Relaxed structures from a DFT study of Be on Zn's site in ZnInGaO4 (R3m)

They can include metastable forms and reference structures, such as a clean host or a free molecule. Learned potentials proposed many of the starting structures, and made any amorphous part.

A periodic cell (BeGa9In9O36Zn8), relaxed in r2SCAN:
63
Lattice="-4.966 -8.6013 0 4.966 -8.6013 0 -1.6553 -4.7785 8.5883" pbc="T T T"
Zn -1.622 -14.389 0.018
Zn 1.621 -14.376 0.009
Zn -3.34 -11.41 0.012
Zn 3.328 -11.42 0.009
Zn -1.723 -8.607 0.012
Zn 1.717 -8.606 0.018
O 0 -15.552 0.503
O -1.659 -12.418 0.535
O 1.65 -12.422 0.541
O -0.008 -9.558 0.535
O -3.537 -9.426 0.511
O 3.536 -9.427 0.503
O -1.652 -6.689 0.546
O 0 -3.829 0.546
O 1.647 -6.687 0.554
O -1.628 -14.345 2.439
O 1.635 -14.343 2.435
O 3.308 -11.446 2.435
O 1.678 -8.62 2.439
Ga 0.004 -15.325 2.506
Ga -1.653 -12.423 2.505
Ga 1.659 -12.426 2.518
O 0.007 -11.472 2.527
O -3.313 -11.446 2.455
Ga 0 -9.559 2.505
Ga -3.344 -9.537 2.502
Ga 3.343 -9.543 2.505
O -1.675 -8.61 2.455
Ga -1.661 -6.686 2.517
Ga 1.658 -6.691 2.512
O -0.004 -5.731 2.511
Ga -0.006 -3.82 2.517
O -0.003 -17.201 2.712
O -1.697 -18.198 4.483
O -3.31 -15.292 4.457
O 0.012 -15.233 4.482
O -4.992 -12.423 4.483
O -1.674 -12.435 4.457
O 1.694 -12.447 4.485
O -3.272 -9.58 4.479
O -0.001 -9.536 4.458
O -1.669 -6.668 4.483
In 0 -17.2 5.468
In -0.001 -11.468 5.521
In -1.657 -14.328 5.557
In 1.662 -14.325 5.624
In -3.313 -11.467 5.564
In 3.304 -11.48 5.623
In -1.659 -8.598 5.564
In 1.649 -8.603 5.556
In -0.014 -5.726 5.577
O -1.651 -16.249 6.578
O -3.324 -13.383 6.621
O -0.007 -13.36 6.63
O -4.971 -10.496 6.617
O -1.644 -10.518 6.597
O 1.635 -10.515 6.63
O -3.326 -7.648 6.619
O -0.003 -7.632 6.621
O -1.653 -4.779 6.806
Zn -1.651 -16.251 8.545
Be -1.656 -4.778 8.522
Zn -1.655 -10.515 8.566

A periodic cell (BeGa9In9O36Zn8, charge +2), relaxed in r2SCAN:
63
Lattice="-4.966 -8.6013 0 4.966 -8.6013 0 -1.6553 -4.7785 8.5883" pbc="T T T"
Zn -0.011 -5.73 0.022
Zn 1.571 -14.386 0.078
Zn 3.314 -11.37 0.079
Be -0.225 -17.072 0.525
O -0.126 -15.428 0.583
O -1.651 -12.427 0.557
O 1.65 -12.421 0.554
O 0.001 -9.559 0.557
O 3.365 -9.378 0.582
O -1.666 -6.679 0.566
O 1.638 -6.681 0.573
O -0.014 -3.821 0.566
O 0.131 -17.277 2.259
O -3.307 -11.336 2.328
O -1.769 -8.669 2.329
O -1.649 -14.316 2.545
O 1.635 -14.347 2.462
Ga -1.646 -12.405 2.517
Ga 1.678 -12.436 2.522
O 3.312 -11.443 2.462
Ga -0.013 -9.573 2.516
O 1.641 -8.616 2.544
Ga -1.673 -6.704 2.526
Ga 1.659 -6.692 2.514
Ga 0.004 -3.8 2.526
Ga -0.012 -15.285 2.553
O 0.033 -11.486 2.583
Ga 3.299 -9.548 2.552
O -0.012 -5.727 2.566
Ga -3.306 -9.56 2.864
O -1.552 -18.133 4.465
O 0.03 -15.393 4.465
O -3.263 -15.319 4.454
O 1.781 -12.497 4.53
O -4.926 -12.392 4.483
O -1.706 -12.389 4.462
O -0.056 -9.53 4.462
O -1.663 -6.739 4.484
O -3.318 -9.553 4.671
In 0.081 -5.78 5.449
In -1.626 -14.347 5.499
In 0.018 -11.478 5.492
In 1.679 -8.62 5.5
In 1.659 -14.393 5.57
In 3.363 -11.442 5.568
In -0.001 -17.2 5.74
In -3.29 -11.497 5.695
In -1.62 -8.603 5.694
O -1.675 -16.234 6.616
O -3.273 -13.434 6.615
O 0.025 -13.392 6.569
O 1.68 -10.527 6.57
O 0.066 -7.649 6.616
O -4.984 -10.55 6.695
O -1.604 -10.541 6.652
O -3.286 -7.61 6.697
O -1.427 -4.908 6.796
O -5.745 -13.882 8.147
Zn -3.23 -13.304 8.54
Zn -0.022 -7.759 8.54
Zn -1.652 -16.249 8.574
Zn -0.002 -13.355 8.55
Zn 1.633 -10.526 8.551

A periodic cell (BeGa9In9O36Zn8, charge +4), relaxed in r2SCAN:
63
Lattice="-4.966 -8.6013 0 4.966 -8.6013 0 -1.6553 -4.7785 8.5883" pbc="T T T"
Zn -0.012 -5.717 0.018
Zn 1.577 -14.374 0.075
Zn 3.299 -11.381 0.073
O -1.631 -12.442 0.548
O 1.65 -12.424 0.541
O 1.637 -6.681 0.541
Be -0.265 -17.051 0.564
O -0.113 -15.43 0.576
O 0.041 -9.576 0.551
O 3.373 -9.392 0.576
O -1.664 -6.661 0.563
O -0.027 -3.815 0.563
O 0.135 -17.281 2.255
O -3.304 -11.353 2.317
O -1.747 -8.663 2.313
O -1.648 -14.326 2.503
O 1.635 -14.342 2.457
Ga -1.644 -12.409 2.545
O 3.302 -11.449 2.461
Ga -0.003 -9.577 2.547
O 1.651 -8.612 2.513
Ga -1.67 -6.697 2.548
Ga 1.657 -6.693 2.507
O -0.006 -5.728 2.532
Ga -0.001 -3.803 2.548
Ga -0.004 -15.287 2.573
Ga 1.668 -12.434 2.552
O 0.027 -11.487 2.551
Ga 3.302 -9.556 2.574
Ga -3.289 -9.566 2.844
O -3.253 -15.322 4.447
O -1.564 -18.121 4.467
O 0.01 -15.39 4.466
O 1.768 -12.491 4.541
O -4.944 -12.405 4.499
O -1.698 -12.403 4.478
O -0.04 -9.534 4.478
O -1.66 -6.719 4.496
O -3.317 -9.552 4.661
In 0.094 -5.787 5.43
In 1.624 -14.399 5.529
In -1.633 -14.35 5.528
In 0.013 -11.475 5.532
In 3.349 -11.412 5.532
In 1.68 -8.617 5.522
In 0.002 -17.207 5.731
In -3.298 -11.495 5.685
In -1.625 -8.599 5.682
O -1.674 -16.237 6.627
O -3.291 -13.436 6.643
O 0.02 -13.397 6.581
O 1.682 -10.524 6.586
O 0.062 -7.631 6.637
O -4.994 -10.559 6.701
O -1.622 -10.53 6.66
O -3.286 -7.597 6.698
O -1.416 -4.924 6.825
O -5.843 -13.836 8.079
Zn 0.013 -13.357 8.548
Zn -3.115 -13.262 8.542
Zn -0.013 -7.834 8.539
Zn -1.649 -16.253 8.565
Zn 1.639 -10.53 8.553

A periodic cell (BeGa9In9O36Zn8, charge +3, atomic moments summing to 0.9 μB), relaxed in r2SCAN:
63
Lattice="-4.966 -8.6013 0 4.966 -8.6013 0 -1.6553 -4.7785 8.5883" pbc="T T T"
Zn -0.014 -5.728 0.027
Zn 1.581 -14.376 0.058
Zn 3.311 -11.379 0.059
Be -0.288 -17.035 0.595
O -0.11 -15.437 0.586
O -1.611 -12.46 0.574
O 1.672 -12.432 0.552
O 0.05 -9.579 0.575
O 3.384 -9.385 0.585
O -1.676 -6.681 0.567
O 1.642 -6.684 0.555
O -0.019 -3.812 0.567
O 0.14 -17.282 2.252
O -3.301 -11.359 2.351
O -1.744 -8.662 2.355
O -1.652 -14.323 2.535
O 1.635 -14.347 2.498
Ga -1.64 -12.413 2.543
Ga 1.675 -12.434 2.516
O 3.312 -11.443 2.498
Ga -0.003 -9.575 2.544
O 1.645 -8.612 2.534
Ga -1.671 -6.706 2.527
Ga 1.663 -6.696 2.501
Ga 0.007 -3.801 2.526
Ga -0.015 -15.281 2.556
O 0.034 -11.488 2.586
Ga 3.295 -9.547 2.557
O -0.009 -5.729 2.556
Ga -3.289 -9.569 2.852
O -3.249 -15.328 4.448
O -1.559 -18.087 4.455
O -0.012 -15.411 4.455
O 1.765 -12.487 4.531
O -4.949 -12.406 4.495
O -1.707 -12.396 4.483
O -0.05 -9.525 4.484
O -1.662 -6.712 4.496
O -3.33 -9.545 4.673
In 0.095 -5.788 5.392
In 1.59 -14.401 5.465
In -1.64 -14.346 5.517
In 0.004 -11.47 5.522
In 3.335 -11.378 5.464
In 1.672 -8.61 5.519
In -3.304 -11.491 5.688
In -1.632 -8.593 5.688
In -0.006 -17.199 5.753
O -1.684 -16.229 6.632
O -3.309 -13.436 6.628
O 0.021 -13.397 6.569
O 1.681 -10.523 6.57
O 0.049 -7.617 6.63
O -5.021 -10.569 6.679
O -1.624 -10.53 6.661
O -3.289 -7.568 6.68
O -1.394 -4.927 6.861
O -5.854 -13.814 8.073
Zn 0.022 -13.36 8.546
Zn -3.048 -13.257 8.522
Zn 1.647 -10.546 8.546
Zn 0.025 -7.937 8.524
Zn -1.638 -16.258 8.584

A periodic cell (BeGa25In25O100Zn24), relaxed in r2SCAN:
175
Lattice="-8.2766 -4.7785 8.5883 0 9.557 8.5883 -8.2766 4.7785 -8.5883" pbc="T T T"
Ga -9.899 3.843 -6.069
Ga -6.656 3.844 -6.07
Ga -8.277 6.653 -6.069
O -8.278 4.78 -5.886
O -9.961 3.81 -4.092
O -6.597 3.81 -4.093
O -8.279 6.723 -4.092
In -8.279 4.78 -3.072
In -13.248 1.912 -3.023
In -9.937 1.916 -3.016
In -6.621 1.916 -3.017
In -3.311 1.912 -3.025
In -11.589 4.776 -3.015
In -4.97 4.778 -3.017
In -9.93 7.649 -3.015
In -6.627 7.649 -3.016
In -8.279 10.518 -3.023
O -11.603 2.861 -1.958
O -8.279 2.873 -1.971
O -4.956 2.862 -1.958
O -9.93 5.733 -1.97
O -6.627 5.734 -1.971
O -8.278 8.618 -1.957
Zn -13.329 -0.004 0.027
Zn -9.952 -0.005 0.007
Zn -3.229 -0.004 0.028
Zn -14.949 2.801 0.026
Zn -1.609 2.8 0.028
Zn -11.6 2.866 0.008
Zn -8.278 2.869 -0.003
Zn -4.957 2.865 0.008
Zn -9.934 5.736 -0.002
Zn -6.623 5.736 -0.003
Zn -8.28 8.615 0.008
Zn -9.899 11.547 0.027
Zn -6.66 11.546 0.027
O -13.253 1.911 0.568
O -9.937 1.912 0.563
O -6.62 1.91 0.563
O -3.306 1.91 0.57
O -11.595 4.783 0.563
O -8.279 4.781 0.566
O -4.962 4.782 0.563
O -9.938 7.652 0.563
O -6.622 7.651 0.563
O -8.28 10.523 0.569
Ga -11.598 -0.957 2.532
Ga -8.277 -0.958 2.54
Ga -4.956 -0.958 2.533
O -13.272 -0.013 2.479
O -9.939 -0.004 2.51
O -6.616 -0.005 2.512
O -3.283 -0.014 2.48
Ga -13.251 1.909 2.529
Ga -9.934 1.911 2.531
Ga -6.62 1.911 2.531
Ga -3.303 1.908 2.531
O -14.926 2.853 2.479
O -11.593 2.866 2.516
O -8.277 2.866 2.516
O -4.961 2.866 2.517
O -1.628 2.852 2.48
Ga -14.907 4.773 2.532
Ga -11.591 4.781 2.53
Ga -8.277 4.78 2.532
Ga -4.964 4.78 2.531
Ga -1.648 4.773 2.533
O -13.252 5.735 2.51
O -9.934 5.737 2.516
O -6.62 5.737 2.516
O -3.302 5.734 2.512
Ga -9.934 7.649 2.531
Ga -6.621 7.649 2.531
Ga -3.308 7.649 2.54
Ga -13.248 7.65 2.539
O -11.591 8.611 2.51
O -8.278 8.608 2.516
O -4.964 8.611 2.51
Ga -11.586 10.524 2.533
Ga -8.278 10.523 2.529
Ga -4.969 10.525 2.532
O -9.932 11.501 2.479
O -6.624 11.502 2.479
O -11.593 -0.951 4.484
O -8.278 -0.969 4.495
O -4.965 -0.952 4.485
O -13.253 1.91 4.475
O -9.935 1.909 4.483
O -6.623 1.91 4.483
O -3.304 1.908 4.477
O -14.9 4.777 4.484
O -11.594 4.783 4.483
O -8.279 4.781 4.484
O -4.965 4.782 4.483
O -1.657 4.776 4.485
O -13.258 7.655 4.495
O -9.938 7.65 4.483
O -6.62 7.651 4.483
O -3.299 7.655 4.496
O -11.587 10.516 4.484
O -8.28 10.524 4.475
O -4.972 10.517 4.484
In -8.279 -2.88 5.635
In -9.932 -0.003 5.561
In -6.626 -0.002 5.561
In -11.59 2.869 5.554
In -8.28 2.869 5.557
In -4.967 2.869 5.554
In -13.248 5.741 5.561
In -9.935 5.737 5.558
In -6.624 5.737 5.557
In -3.31 5.74 5.561
In -14.914 8.612 5.63
In -11.595 8.603 5.561
In -8.279 8.604 5.554
In -4.962 8.604 5.561
In -1.644 8.611 5.635
O -9.937 -1.909 6.644
O -6.622 -1.908 6.643
O -11.587 0.959 6.622
O -8.279 0.959 6.62
O -4.97 0.96 6.622
O -13.243 3.827 6.622
O -9.936 3.824 6.62
O -6.623 3.824 6.619
O -3.316 3.825 6.622
O -14.9 6.691 6.643
O -11.589 6.691 6.62
O -8.279 6.693 6.62
O -4.969 6.692 6.62
O -1.658 6.689 6.643
O -13.244 9.559 6.643
O -9.935 9.556 6.622
O -6.624 9.556 6.622
O -3.314 9.561 6.644
Zn -11.571 0.949 8.595
Zn -8.28 0.959 8.59
Zn -4.987 0.95 8.595
Zn -13.246 3.845 8.595
Zn -9.933 3.828 8.593
Zn -6.627 3.828 8.591
Zn -3.314 3.845 8.595
Zn -11.591 6.693 8.59
Zn -8.28 6.692 8.593
Zn -4.969 6.693 8.59
Zn -6.606 9.551 8.595
O -8.279 -3.13 9.11
O -15.128 8.736 9.109
O -1.429 8.736 9.11
O -9.915 -0.033 9.152
O -6.644 -0.034 9.151
O -11.59 2.87 9.155
O -8.279 2.868 9.162
O -4.97 2.872 9.155
O -9.938 5.739 9.162
O -6.622 5.739 9.162
O -13.267 5.771 9.151
O -3.292 5.772 9.151
O -11.63 8.606 9.151
O -8.279 8.606 9.155
O -4.927 8.606 9.152
O -8.277 0.97 11.123
Ga -8.278 2.877 11.14
O -9.929 3.827 11.108
O -6.627 3.827 11.109
Ga -9.927 5.733 11.141
Ga -6.629 5.732 11.14
O -11.579 6.686 11.122
O -8.278 6.688 11.108
O -4.977 6.685 11.123
O -8.281 2.9 13.113
O -9.909 5.721 13.113
O -6.652 5.723 13.113
O -8.278 4.78 15.421
Be -8.28 4.781 17.131

A periodic cell (BeGa25In25O100Zn24, charge +2), relaxed in r2SCAN:
175
Lattice="-8.2766 -4.7785 8.5883 0 9.557 8.5883 -8.2766 4.7785 -8.5883" pbc="T T T"
Be -8.492 4.905 -8.047
O -8.141 4.702 -6.31
Ga -9.941 3.825 -6.024
Ga -8.282 6.698 -6.024
Ga -6.604 3.814 -5.727
O -9.846 3.859 -4.109
O -8.265 6.598 -4.108
O -6.624 3.825 -3.918
In -13.219 1.909 -3.031
In -9.906 1.915 -3.037
In -3.298 1.905 -3.049
In -11.586 4.782 -3.035
In -9.934 7.644 -3.035
In -6.611 7.623 -3.037
In -8.262 10.495 -3.031
In -6.608 1.884 -2.883
In -8.291 4.787 -2.855
In -4.935 4.782 -2.883
O -11.56 2.87 -1.982
O -8.265 8.578 -1.982
O -8.291 2.844 -1.909
O -4.922 2.843 -1.915
O -9.961 5.751 -1.937
O -6.608 5.759 -1.909
Zn -13.134 0.087 -0.071
Zn -6.638 11.329 -0.07
Zn -3.319 0.03 0
Zn -11.58 2.877 -0.008
Zn -1.685 2.862 0
Zn -9.95 5.745 0.038
Zn -8.281 8.591 -0.008
Zn -8.29 2.854 0.065
Zn -4.967 2.869 0.06
Zn -6.617 5.753 0.065
O -13.258 1.916 0.554
O -9.956 1.882 0.568
O -6.621 1.894 0.572
O -3.313 1.914 0.6
O -11.597 4.767 0.567
O -8.282 4.782 0.563
O -4.95 4.788 0.573
O -9.926 7.66 0.567
O -6.607 7.682 0.568
O -8.287 10.525 0.553
O -13.345 -0.078 2.329
O -6.603 11.598 2.328
Ga -11.594 -0.979 2.527
Ga -8.277 -0.963 2.542
Ga -4.967 -0.962 2.549
O -9.948 -0.023 2.522
O -6.62 -0.009 2.518
Ga -13.258 1.89 2.524
Ga -9.941 1.897 2.534
Ga -6.624 1.906 2.546
O -14.915 2.845 2.478
O -11.607 2.842 2.515
O -8.286 2.86 2.501
O -4.971 2.871 2.523
Ga -14.899 4.773 2.527
Ga -11.587 4.765 2.528
Ga -8.277 4.779 2.535
Ga -4.962 4.784 2.546
Ga -1.65 4.784 2.55
O -13.244 5.721 2.508
O -9.934 5.736 2.507
O -6.62 5.746 2.501
O -3.301 5.739 2.518
Ga -13.224 7.636 2.515
Ga -9.919 7.653 2.527
Ga -6.613 7.662 2.534
Ga -3.303 7.65 2.542
O -11.575 8.611 2.508
O -8.264 8.632 2.515
O -4.953 8.627 2.522
Ga -11.582 10.517 2.527
Ga -8.264 10.538 2.524
Ga -4.947 10.531 2.527
O -9.92 11.496 2.477
O -3.308 -0.005 2.566
Ga -3.315 1.915 2.558
O -1.649 2.869 2.566
O -8.27 -0.952 4.496
O -4.97 -0.965 4.504
O -11.641 -0.937 4.478
O -13.253 1.828 4.463
O -9.928 1.9 4.48
O -6.62 1.907 4.491
O -3.313 1.913 4.501
O -14.887 4.743 4.475
O -11.565 4.751 4.472
O -8.261 4.77 4.479
O -4.961 4.781 4.491
O -1.648 4.788 4.504
O -13.177 7.609 4.467
O -9.896 7.641 4.472
O -6.609 7.649 4.48
O -3.31 7.639 4.497
O -11.55 10.523 4.475
O -8.208 10.565 4.463
O -5.008 10.551 4.478
In -9.924 0 5.55
In -11.572 2.849 5.543
In -13.203 5.695 5.532
In -9.906 5.72 5.549
In -14.804 8.548 5.495
In -11.533 8.588 5.532
In -8.253 8.598 5.542
In -4.961 8.596 5.55
In -8.235 -2.834 5.591
In -6.615 0.007 5.581
In -8.269 2.862 5.563
In -4.968 2.869 5.574
In -6.612 5.732 5.563
In -3.313 5.727 5.581
In -1.662 8.55 5.591
O -9.921 -1.923 6.616
O -8.278 0.951 6.629
O -4.963 0.951 6.629
O -13.224 3.791 6.606
O -9.924 3.815 6.619
O -6.62 3.823 6.625
O -3.304 3.823 6.629
O -14.845 6.649 6.595
O -11.559 6.675 6.602
O -8.265 6.688 6.619
O -4.962 6.695 6.629
O -13.18 9.533 6.594
O -9.894 9.558 6.606
O -3.294 9.554 6.616
O -6.612 -1.928 6.653
O -11.548 0.962 6.651
O -1.635 6.692 6.653
O -6.607 9.521 6.651
O -15.648 9.039 8.185
Zn -6.7 -1.975 8.619
Zn -4.984 0.938 8.594
Zn -11.559 0.964 8.629
Zn -8.274 0.961 8.595
Zn -13.21 3.814 8.579
Zn -9.904 3.822 8.584
Zn -6.612 3.819 8.587
Zn -3.303 3.849 8.593
Zn -11.541 6.665 8.557
Zn -8.261 6.668 8.584
Zn -4.967 6.688 8.595
Zn -1.638 6.791 8.62
Zn -9.909 9.535 8.579
Zn -6.614 9.53 8.629
O -13.223 5.758 9.144
O -11.6 8.575 9.143
O -8.392 -3.014 9.179
O -9.912 -0.023 9.172
O -6.644 -0.04 9.153
O -11.564 2.881 9.167
O -8.261 2.868 9.174
O -4.957 2.863 9.151
O -9.915 5.726 9.178
O -6.613 5.723 9.174
O -3.286 5.775 9.153
O -8.277 8.575 9.167
O -4.935 8.598 9.172
O -1.584 8.776 9.178
O -8.27 0.965 11.138
Ga -8.264 2.869 11.138
O -9.916 3.819 11.147
Ga -6.615 5.724 11.138
O -8.264 6.68 11.147
O -4.97 6.681 11.137
O -6.605 3.815 11.156
Ga -9.892 5.712 11.152
O -11.542 6.665 11.174
O -8.265 2.885 13.121
O -6.63 5.717 13.12
O -9.837 5.68 13.173
O -8.018 4.632 15.448

A periodic cell (BeGa25In25O100Zn24, charge +3, atomic moments summing to 0.8 μB), relaxed in r2SCAN:
175
Lattice="-8.2766 -4.7785 8.5883 0 9.557 8.5883 -8.2766 4.7785 -8.5883" pbc="T T T"
Be -8.577 4.956 -7.954
O -8.149 4.708 -6.307
Ga -9.959 3.815 -6.001
Ga -8.281 6.722 -6
Ga -6.594 3.811 -5.742
O -9.859 3.861 -4.099
O -8.269 6.614 -4.099
O -6.633 3.833 -3.933
In -13.233 1.92 -3.044
In -9.914 1.917 -3.036
In -3.316 1.918 -3.044
In -11.596 4.79 -3.034
In -6.614 7.634 -3.035
In -9.943 7.652 -3.034
In -8.276 10.506 -3.044
In -6.62 1.894 -2.89
In -8.296 4.793 -2.854
In -4.947 4.791 -2.89
O -11.58 2.87 -1.988
O -8.272 8.6 -1.988
O -8.3 2.85 -1.914
O -4.933 2.851 -1.919
O -9.969 5.759 -1.946
O -6.615 5.768 -1.914
Zn -12.94 0.146 -0.104
Zn -6.592 11.138 -0.104
Zn -6.609 -0.021 0.036
Zn -3.331 0.029 -0.018
Zn -11.576 2.909 -0.016
Zn -1.687 2.879 -0.017
Zn -9.96 5.752 0.028
Zn -8.303 8.573 -0.015
Zn -8.293 2.86 0.063
Zn -4.967 2.871 0.059
Zn -6.622 5.754 0.063
O -13.267 1.925 0.536
O -8.296 10.531 0.535
O -9.967 1.888 0.556
O -6.624 1.897 0.559
O -3.301 1.91 0.585
O -11.61 4.785 0.558
O -8.293 4.79 0.551
O -4.952 4.792 0.559
O -9.945 7.666 0.558
O -6.615 7.69 0.557
O -13.333 -0.076 2.315
O -6.597 11.591 2.312
Ga -11.589 -0.974 2.532
Ga -4.973 -0.96 2.543
Ga -8.278 -0.946 2.521
O -9.949 -0.012 2.508
O -6.618 -0.004 2.495
Ga -13.261 1.892 2.52
Ga -9.946 1.905 2.525
Ga -6.625 1.911 2.532
Ga -3.316 1.917 2.548
O -11.615 2.847 2.498
O -14.915 2.856 2.472
O -8.29 2.863 2.481
O -4.969 2.871 2.502
Ga -14.904 4.785 2.522
Ga -11.593 4.772 2.518
Ga -8.282 4.784 2.522
Ga -4.966 4.785 2.532
Ga -1.653 4.791 2.544
O -13.252 5.726 2.489
O -9.941 5.742 2.496
O -3.304 5.736 2.496
O -6.623 5.75 2.481
Ga -13.218 7.637 2.487
Ga -3.318 7.645 2.521
Ga -9.924 7.658 2.518
Ga -6.62 7.664 2.526
O -11.58 8.62 2.49
O -8.27 8.64 2.497
O -4.962 8.626 2.509
Ga -11.592 10.52 2.522
Ga -8.264 10.544 2.518
Ga -4.947 10.527 2.531
O -9.927 11.494 2.471
O -3.313 -0.005 2.559
O -1.65 2.877 2.561
O -13.151 7.597 4.445
O -4.984 -0.953 4.501
O -11.643 -0.929 4.477
O -8.277 -0.883 4.468
O -13.262 1.835 4.455
O -9.938 1.912 4.467
O -6.625 1.918 4.475
O -3.317 1.918 4.493
O -14.892 4.757 4.474
O -11.573 4.755 4.458
O -8.27 4.777 4.459
O -4.971 4.782 4.475
O -1.664 4.798 4.501
O -9.901 7.649 4.458
O -3.37 7.614 4.468
O -6.622 7.654 4.468
O -11.562 10.524 4.473
O -8.216 10.573 4.454
O -5.014 10.553 4.477
In -14.77 8.531 5.415
In -8.266 -2.753 5.467
In -9.941 0.026 5.55
In -11.583 2.857 5.529
In -8.278 2.874 5.541
In -13.202 5.695 5.524
In -9.913 5.726 5.528
In -6.626 5.736 5.541
In -1.746 8.541 5.467
In -11.529 8.592 5.523
In -8.262 8.608 5.529
In -4.991 8.601 5.55
In -6.618 0.03 5.58
In -4.976 2.876 5.56
In -3.333 5.721 5.58
O -9.917 -1.913 6.597
O -6.655 -1.937 6.629
O -11.561 0.975 6.646
O -8.285 0.969 6.617
O -4.972 0.962 6.624
O -13.23 3.802 6.601
O -9.932 3.824 6.599
O -6.631 3.831 6.608
O -3.316 3.829 6.623
O -14.853 6.674 6.591
O -11.564 6.68 6.591
O -8.275 6.695 6.598
O -4.979 6.695 6.617
O -1.647 6.737 6.629
O -13.202 9.532 6.591
O -6.622 9.53 6.646
O -9.904 9.562 6.601
O -3.299 9.55 6.596
O -15.749 9.099 8.161
Zn -11.524 6.657 8.541
Zn -6.704 -1.953 8.6
Zn -11.56 0.96 8.623
Zn -8.281 0.977 8.579
Zn -4.999 0.952 8.588
Zn -13.201 3.778 8.572
Zn -9.905 3.822 8.552
Zn -6.625 3.828 8.559
Zn -3.317 3.86 8.586
Zn -8.26 6.671 8.552
Zn -4.983 6.69 8.579
Zn -1.657 6.786 8.6
Zn -9.871 9.547 8.572
O -6.66 -0.031 9.146
O -4.978 2.881 9.137
O -13.181 5.724 9.142
O -3.3 5.789 9.146
O -11.547 8.558 9.142
O -8.393 -3.007 9.185
O -9.904 -0.016 9.165
O -11.548 2.881 9.159
O -8.266 2.882 9.175
O -9.9 5.718 9.17
O -6.626 5.723 9.175
O -8.267 8.564 9.158
O -4.934 8.592 9.164
O -1.588 8.778 9.185
Ga -8.271 2.878 11.125
Ga -9.904 5.721 11.123
Ga -6.626 5.729 11.124
O -8.276 0.983 11.152
O -9.93 3.822 11.187
O -6.607 3.818 11.196
O -11.548 6.671 11.164
O -8.272 6.692 11.187
O -4.986 6.68 11.152
O -8.271 2.917 13.137
O -6.659 5.711 13.137
O -9.859 5.696 13.16
O -7.961 4.599 15.521

A periodic cell (BeGa9In9O36Zn8, charge +3, net moment 1 μB), relaxed in HSE06:
63
Lattice="-4.966 -8.6013 0 4.966 -8.6013 0 -1.6553 -4.7785 8.5883" pbc="T T T"
Zn 1.583 -14.386 0.042
Zn 3.317 -11.382 0.042
Zn -0.02 -5.723 0.024
Be -0.283 -17.039 0.635
O -0.113 -15.445 0.601
O -1.619 -12.46 0.576
O 1.674 -12.436 0.553
O 0.049 -9.571 0.575
O 3.388 -9.383 0.601
O -1.676 -6.685 0.576
O 1.639 -6.681 0.555
O -0.015 -3.809 0.576
O 0.14 -17.283 2.267
O -3.304 -11.36 2.38
O -1.745 -8.66 2.383
O -1.657 -14.319 2.537
O 1.634 -14.346 2.51
Ga -1.643 -12.412 2.545
Ga 1.671 -12.433 2.509
O 3.309 -11.444 2.51
Ga -0.004 -9.573 2.545
O 1.641 -8.607 2.536
Ga -1.672 -6.703 2.532
Ga 1.662 -6.693 2.498
Ga 0.004 -3.801 2.532
Ga -0.02 -15.272 2.553
O 0.032 -11.486 2.575
Ga 3.285 -9.549 2.553
O -0.011 -5.728 2.56
Ga -3.289 -9.569 2.862
O -1.567 -18.08 4.448
O -0.024 -15.406 4.448
O -3.255 -15.323 4.451
O 1.761 -12.485 4.537
O -4.963 -12.414 4.508
O -1.698 -12.397 4.487
O -0.044 -9.532 4.488
O -1.662 -6.696 4.509
O -3.334 -9.543 4.674
In 1.569 -14.408 5.431
In 3.331 -11.357 5.43
In 0.101 -5.792 5.389
In -1.646 -14.345 5.514
In -0.001 -11.466 5.525
In 1.669 -8.603 5.515
In -0.012 -17.195 5.745
In -3.303 -11.49 5.674
In -1.632 -8.595 5.675
O -1.681 -16.231 6.619
O -3.298 -13.422 6.611
O 0.023 -13.399 6.552
O 1.685 -10.521 6.552
O 0.044 -7.633 6.613
O -5.024 -10.565 6.656
O -1.633 -10.524 6.65
O -3.293 -7.568 6.656
O -1.329 -4.967 6.938
O -5.829 -13.833 8.118
Zn 0.034 -13.356 8.538
Zn -3.032 -13.248 8.506
Zn 1.651 -10.554 8.537
Zn 0.025 -7.953 8.507
Zn -1.639 -16.257 8.58

A periodic cell (BeGa9In9O36Zn8, charge +2), relaxed in HSE06:
63
Lattice="-4.966 -8.6013 0 4.966 -8.6013 0 -1.6553 -4.7785 8.5883" pbc="T T T"
Zn -0.019 -5.724 0.022
Zn 1.575 -14.391 0.066
Zn 3.318 -11.372 0.066
Be -0.225 -17.072 0.534
O -0.124 -15.432 0.597
O -1.656 -12.427 0.564
O 1.654 -12.424 0.556
O 0 -9.557 0.564
O 3.372 -9.379 0.597
O -1.67 -6.682 0.578
O 1.633 -6.678 0.568
O -0.015 -3.815 0.579
O 0.132 -17.277 2.273
O -3.311 -11.344 2.361
O -1.762 -8.66 2.362
Ga -0.014 -15.278 2.549
O -1.656 -14.317 2.549
O 1.634 -14.339 2.483
Ga -1.647 -12.407 2.524
Ga 1.671 -12.432 2.522
O 3.304 -11.446 2.483
Ga -0.009 -9.571 2.524
Ga 3.293 -9.55 2.549
O 1.64 -8.609 2.549
Ga -1.674 -6.695 2.535
Ga 1.653 -6.688 2.509
Ga -0.004 -3.803 2.535
O 0.03 -11.485 2.573
O -0.014 -5.725 2.553
Ga -3.302 -9.561 2.854
O -1.566 -18.134 4.459
O 0.023 -15.38 4.458
O -3.274 -15.312 4.457
O 1.776 -12.493 4.543
O -4.938 -12.405 4.491
O -1.682 -12.393 4.467
O -0.041 -9.549 4.467
O -1.658 -6.723 4.491
O -3.319 -9.552 4.659
In -1.626 -14.347 5.497
In 0.02 -11.479 5.514
In 1.68 -8.62 5.497
In 0.077 -5.778 5.471
In 1.653 -14.392 5.552
In 3.359 -11.438 5.551
In -0.001 -17.201 5.715
In -3.29 -11.497 5.664
In -1.619 -8.604 5.664
O -1.669 -16.239 6.608
O -3.258 -13.421 6.601
O 0.024 -13.398 6.571
O -1.617 -10.533 6.645
O 1.684 -10.522 6.57
O 0.063 -7.669 6.602
O -4.984 -10.546 6.675
O -3.289 -7.612 6.676
O -1.394 -4.927 6.821
O -5.761 -13.873 8.125
Zn -3.193 -13.28 8.521
Zn -0.028 -7.803 8.522
Zn -1.651 -16.25 8.572
Zn 0.008 -13.351 8.559
Zn 1.634 -10.535 8.557
